Relaxed structures: MnVSi2

A uniaxial stress strained MnVSi2 along [010]. Positive strain is tensile. The atoms and the rest of the lattice relaxed, so that the only stress is the imposed one.

MnVSi2 (P21), -1.2% uniaxial strain along [010], spin-polarized, relaxed in PBEsol (VASP):
{"group": "P2_1", "cell": {"a": 4.591, "b": 4.533, "c": 4.594, "beta": 91.31}, "sites": [["Mn", "2a", 0.1174, 0.3621, 0.8583], ["Si", "2a", 0.0891, 0.85, 0.6624], ["Si", "2a", 0.393, 0.6518, 0.1479], ["V", "2a", 0.3988, 0.1361, 0.3656]]}

MnVSi2 (P21), -2.4% uniaxial strain along [010], spin-polarized, relaxed in PBEsol (VASP):
{"group": "P2_1", "cell": {"a": 4.605, "b": 4.478, "c": 4.61, "beta": 91.29}, "sites": [["Mn", "2a", 0.1164, 0.3611, 0.8594], ["Si", "2a", 0.0873, 0.8494, 0.6609], ["Si", "2a", 0.3937, 0.6527, 0.1453], ["V", "2a", 0.4008, 0.1368, 0.3681]]}

MnVSi2 (P21), -3.6% uniaxial strain along [010], spin-polarized, relaxed in PBEsol (VASP):
{"group": "P2_1", "cell": {"a": 4.621, "b": 4.423, "c": 4.626, "beta": 91.25}, "sites": [["Mn", "2a", 0.1155, 0.36, 0.8607], ["Si", "2a", 0.0857, 0.8484, 0.6592], ["Si", "2a", 0.3943, 0.6539, 0.1425], ["V", "2a", 0.4027, 0.1378, 0.3707]]}

MnVSi2 (P21), -3.6% uniaxial strain along [010], other dimensions held, spin-polarized, relaxed in PBEsol (VASP):
{"group": "P2_1", "cell": {"a": 4.578, "b": 4.423, "c": 4.579, "beta": 91.32}, "sites": [["Mn", "2a", 0.1157, 0.3599, 0.8592], ["Si", "2a", 0.0866, 0.8492, 0.6598], ["Si", "2a", 0.3934, 0.6533, 0.1438], ["V", "2a", 0.4018, 0.1376, 0.3687]]}
